Relaxed structures: NiS

Biaxial strain was applied to NiS in the (0001) plane. Positive strain is tensile. The atoms and the rest of the lattice relaxed, so that the only stress is the imposed one.

NiS (P63/mmc), -2.4% biaxial strain in the (0001) plane, relaxed in PBEsol (VASP):
{"group": "P6_3/mmc", "cell": {"a": 3.324, "c": 5.209}, "sites": [["Ni", "2a", 0, 0, 0], ["S", "2d", "1/3", "2/3", 0.75]]}

NiS (P63/mmc), -2.4% biaxial strain in the (0001) plane, relaxed in PBE (Quantum ESPRESSO):
{"group": "P6_3/mmc", "cell": {"a": 3.368, "c": 5.324}, "sites": [["Ni", "2a", 0, 0, 0], ["S", "2d", "1/3", "2/3", 0.75]]}

NiS (P63/mmc), -2.4% biaxial strain in the (0001) plane, relaxed in r2SCAN (VASP):
{"group": "P6_3/mmc", "cell": {"a": 3.331, "c": 5.343}, "sites": [["Ni", "2a", 0, 0, 0], ["S", "2d", "1/3", "2/3", 0.75]]}

NiS (P63/mmc), -2.4% biaxial strain in the (0001) plane, relaxed in LDA (SIESTA):
{"group": "P6_3/mmc", "cell": {"a": 3.298, "c": 5.192}, "sites": [["Ni", "2a", 0, 0, 0], ["S", "2d", "1/3", "2/3", 0.75]]}

NiS (P63/mmc), -1.2% biaxial strain in the (0001) plane, relaxed in PBEsol (VASP):
{"group": "P6_3/mmc", "cell": {"a": 3.365, "c": 5.138}, "sites": [["Ni", "2a", 0, 0, 0], ["S", "2d", "1/3", "2/3", 0.75]]}

NiS (P63/mmc), -1.2% biaxial strain in the (0001) plane, relaxed in PBE (Quantum ESPRESSO):
{"group": "P6_3/mmc", "cell": {"a": 3.41, "c": 5.257}, "sites": [["Ni", "2a", 0, 0, 0], ["S", "2d", "1/3", "2/3", 0.75]]}

NiS (P63/mmc), -1.2% biaxial strain in the (0001) plane, relaxed in r2SCAN (VASP):
{"group": "P6_3/mmc", "cell": {"a": 3.372, "c": 5.275}, "sites": [["Ni", "2a", 0, 0, 0], ["S", "2d", "1/3", "2/3", 0.75]]}

NiS (P63/mmc), -1.2% biaxial strain in the (0001) plane, relaxed in LDA (SIESTA):
{"group": "P6_3/mmc", "cell": {"a": 3.339, "c": 5.117}, "sites": [["Ni", "2a", 0, 0, 0], ["S", "2d", "1/3", "2/3", 0.75]]}

NiS (P63/mmc), +1.2% biaxial strain in the (0001) plane, relaxed in PBEsol (VASP):
{"group": "P6_3/mmc", "cell": {"a": 3.446, "c": 5.02}, "sites": [["Ni", "2a", 0, 0, 0], ["S", "2d", "1/3", "2/3", 0.75]]}

NiS (P63/mmc), +1.2% biaxial strain in the (0001) plane, relaxed in r2SCAN (VASP):
{"group": "P6_3/mmc", "cell": {"a": 3.454, "c": 5.156}, "sites": [["Ni", "2a", 0, 0, 0], ["S", "2d", "1/3", "2/3", 0.75]]}

NiS (P63/mmc), +1.2% biaxial strain in the (0001) plane, relaxed in LDA (SIESTA):
{"group": "P6_3/mmc", "cell": {"a": 3.42, "c": 4.994}, "sites": [["Ni", "2a", 0, 0, 0], ["S", "2d", "1/3", "2/3", 0.75]]}

NiS (P63/mmc), +2.4% biaxial strain in the (0001) plane, relaxed in PBEsol (VASP):
{"group": "P6_3/mmc", "cell": {"a": 3.487, "c": 4.971}, "sites": [["Ni", "2a", 0, 0, 0], ["S", "2d", "1/3", "2/3", 0.75]]}

NiS (P63/mmc), +2.4% biaxial strain in the (0001) plane, relaxed in r2SCAN (VASP):
{"group": "P6_3/mmc", "cell": {"a": 3.495, "c": 5.106}, "sites": [["Ni", "2a", 0, 0, 0], ["S", "2d", "1/3", "2/3", 0.75]]}

NiS (P63/mmc), +2.4% biaxial strain in the (0001) plane, relaxed in LDA (SIESTA):
{"group": "P6_3/mmc", "cell": {"a": 3.461, "c": 4.942}, "sites": [["Ni", "2a", 0, 0, 0], ["S", "2d", "1/3", "2/3", 0.75]]}

NiS (P63/mmc), +2.4% biaxial strain in the (0001) plane, other dimensions held, relaxed in PBEsol (VASP):
{"group": "P6_3/mmc", "cell": {"a": 3.487, "c": 5.076}, "sites": [["Ni", "2a", 0, 0, 0], ["S", "2d", "1/3", "2/3", 0.75]]}

NiS (P63/mmc), +2.4% biaxial strain in the (0001) plane, other dimensions held, relaxed in PBE (Quantum ESPRESSO):
{"group": "P6_3/mmc", "cell": {"a": 3.534, "c": 5.193}, "sites": [["Ni", "2a", 0, 0, 0], ["S", "2d", "1/3", "2/3", 0.75]]}

NiS (P63/mmc), +2.4% biaxial strain in the (0001) plane, other dimensions held, relaxed in r2SCAN (VASP):
{"group": "P6_3/mmc", "cell": {"a": 3.495, "c": 5.212}, "sites": [["Ni", "2a", 0, 0, 0], ["S", "2d", "1/3", "2/3", 0.75]]}

NiS (P63/mmc), +2.4% biaxial strain in the (0001) plane, other dimensions held, relaxed in LDA (SIESTA):
{"group": "P6_3/mmc", "cell": {"a": 3.461, "c": 5.054}, "sites": [["Ni", "2a", 0, 0, 0], ["S", "2d", "1/3", "2/3", 0.75]]}
